Mg2ScTiIr2Zn2 (P-4m2)

This crystal was modelled from MgTiIrZn (F-43m) by making a 1 + 1 superlattice of Ti and V (110) planes, then replacing V by Sc.

We optimised the atoms and lattice with plane-wave r2SCAN in our DFT code, keeping the symmetry. For comparison we relaxed it with PBEsol (our DFT code), the machine-learned potential SevenNet-0 and SOGGA (VASP).

Computing times, on virtual CPUs of a shared AMD EPYC server
Method | k-points | One run
r2SCAN (our DFT code) | 9×9×7 | 60 s on 1 CPU
PBEsol (our DFT code) | 9×9×7 | 46 s on 1 CPU
SOGGA (VASP) | 9×9×7 | not given
r2SCAN+SOC (our DFT code) | 9×9×7 | 1.9 min on 2 CPUs
SevenNet-0 | n/a | under 1 s on 1 CPU
One run is the wall time to compute the 8-atom cell from scratch, at fixed geometry with those k-points, plus any analysis of its bands, orbitals and charges, which differs between methods.

SOGGA is a GGA for solids, which keeps the gradient expansion to second order. The density of states is a broadened average over interpolated bands, and can be 20% or more from the value at the Fermi level itself.

The crystal is tetragonal, P-4m2 (No. 115), with a = 4.447 Å, c = 6.393 Å. Its sites are Mg 1a (0, 0, 0), 1c (1/2, 1/2, 1/2); Sc 1d (0, 0, 1/2); Ti 1b (1/2, 1/2, 0); Zn 2g (0, 1/2, 0.236); Ir 2g (1/2, 0, 0.230).

At 0 K, PBEsol finds no imaginary vibration at the zone centre, though SevenNet-0 finds it unstable, with imaginary vibration at the zone centre (down to 28i cm⁻¹).

Formation energy (eV/atom): r2SCAN gives −0.536, PBEsol gives −0.457, SevenNet-0 gives −0.546, SOGGA gives −0.427
Volume per atom (Å³): r2SCAN gives 15.80, PBEsol gives 15.56, SevenNet-0 gives 16.25, SOGGA gives 15.48
Bulk modulus (GPa): r2SCAN gives 127, PBEsol gives 128
Density of states at E_F (states/eV per atom): r2SCAN gives 0.59, PBEsol gives 0.64, SOGGA gives 0.63
Shear modulus (GPa): r2SCAN gives 50, PBEsol gives 48
Debye temperature from elasticity (K): r2SCAN gives 319, PBEsol gives 313
Highest phonon at Γ (cm⁻¹): PBEsol gives 326, SevenNet-0 gives 271

It has no band gap in r2SCAN.